Crystal record: Al6PAs2Sb3 (P3m1)

This crystal was derived from In6PAs2Sb3 (P3m1; itself made from InAs by substitution) by replacing In by Al.

How was it computed?
PBEsol: plane-wave DFT, gave the structure
HSE03: hybrid DFT, at the PBEsol geometry
PET-OMat-S: machine-learned potential, relaxed for itself

Computing times, on virtual CPUs of a shared Intel Xeon (Granite Rapids) server
Method | k-points | One run
PBEsol | 7×7×1 | 57 s on 1 CPU
r2SCAN | 7×7×1 | 31 s on 1 CPU
HSE03 | 4×4×1 | 2.5 min on 1 CPU
PET-OMat-S | n/a | under 1 s on 1 CPU
One run is the wall time to compute the 12-atom cell from scratch, at fixed geometry with those k-points, plus any analysis of its bands, orbitals and charges, which differs between methods.

The formation energy's elemental references include orthorhombic P. The hardness isn't simulated, but is estimated as 0.151 times the shear modulus, by Teter's empirical rule. In tests on known covalent crystals, that was typically within 20% of the measured hardness, and at times 50% off. It leaves out the hardening of real samples by alloying, dopants and other defects.

Where are the atoms?
The crystal is trigonal (P3m1). Its primitive cell in extended XYZ format, in Å:
12
Lattice="4.1574 0 0 -2.0787 3.6004 0 0 0 20.4161" pbc="T T T"
P 2.079 1.2 6.814
As 0 2.4 3.687
As 0 0 9.941
Al 0 2.4 1.227
Al 2.079 1.2 4.44
Al 0 0 7.478
Al 0 2.4 10.692
Al 2.079 1.2 14.346
Al 0 0 17.994
Sb 0 0 0.225
Sb 0 2.4 13.346
Sb 2.079 1.2 16.995

What does the calculation predict?
Property | PBEsol | HSE03 | PET-OMat-S
Band gap (eV) | 0.43 | 0.93 | n/a
Formation energy (eV/atom) | −0.250 | n/a | −0.284
Volume per atom (Å³) | 25.47 | n/a | 26.29
Bulk modulus (GPa) | 63 | n/a | 57
Vickers hardness estimate (GPa) | 5.1 | n/a | 4.9
Harmonic-mean hole mass (m_e) | 0.26 | n/a | n/a

In PBEsol the gap is nearly direct; the valence edge is mainly Sb p.

What is known of its stability?
At 0 K, PBEsol finds no imaginary vibration at the zone centre.